Relaxed structures: Mn5Al

Films of Mn5Al with (100) faces were cut to different thicknesses. Each has the bulk's composition, and bare surfaces. Indices refer to the conventional cell of the ordered crystal (Cmmm). On the cubic axes of the simpler crystal in which Al and Mn aren't told apart, (100) is of the type {110}. The in-plane lattice was held at the bulk's, and all atoms relaxed.

The (100) surface of Mn5Al (Cmmm), 3.9 Å film, spin-polarized, relaxed in PBEsol (doubtful):
12
Lattice="8.799 0 0 0 3.8853 0 0 0 14.9407" pbc="T T F"
Al 0 1.943 6.264
Mn 1.67 0 6.5
Mn 7.129 0 6.5
Mn 2.934 1.943 6.508
Mn 5.865 1.943 6.508
Mn 4.399 0 6.748
Mn 0 0 8.192
Mn 2.73 0 8.441
Mn 6.069 0 8.441
Mn 1.465 1.943 8.433
Mn 7.334 1.943 8.433
Al 4.399 1.943 8.677

The (100) surface of Mn5Al (Cmmm), 5.8 Å film, spin-polarized, relaxed in PBEsol (doubtful):
18
Lattice="8.799 0 0 0 3.8853 0 0 0 16.8814" pbc="T T F"
Al 0 1.943 6.184
Mn 4.399 0 6.401
Mn 2.798 1.943 6.537
Mn 6.001 1.943 6.537
Mn 1.555 0 6.562
Mn 7.244 0 6.562
Mn 0 0 8.441
Mn 2.861 0 8.441
Mn 5.938 0 8.441
Mn 1.383 1.943 8.441
Al 4.399 1.943 8.441
Mn 7.416 1.943 8.441
Mn 1.555 0 10.319
Mn 7.244 0 10.319
Mn 2.798 1.943 10.344
Mn 6.001 1.943 10.344
Mn 4.399 0 10.481
Al 0 1.943 10.697

The (100) surface of Mn5Al (Cmmm), 7.8 Å film, spin-polarized, relaxed in PBEsol (doubtful):
24
Lattice="8.799 0 0 0 3.8853 0 0 0 18.8221" pbc="T T F"
Al 0 1.943 6.162
Mn 4.399 0 6.457
Mn 2.6 1.943 6.497
Mn 6.199 1.943 6.497
Mn 1.465 0 6.678
Mn 7.334 0 6.678
Al 4.399 1.943 8.272
Mn 2.882 0 8.449
Mn 5.917 0 8.449
Mn 0 0 8.468
Mn 1.471 1.943 8.508
Mn 7.328 1.943 8.508
Mn 2.928 1.943 10.315
Mn 5.871 1.943 10.315
Mn 1.517 0 10.373
Mn 4.399 0 10.354
Mn 7.282 0 10.373
Al 0 1.943 10.55
Mn 2.934 0 12.144
Mn 5.865 0 12.144
Mn 1.799 1.943 12.325
Mn 7 1.943 12.325
Mn 0 0 12.365
Al 4.399 1.943 12.66
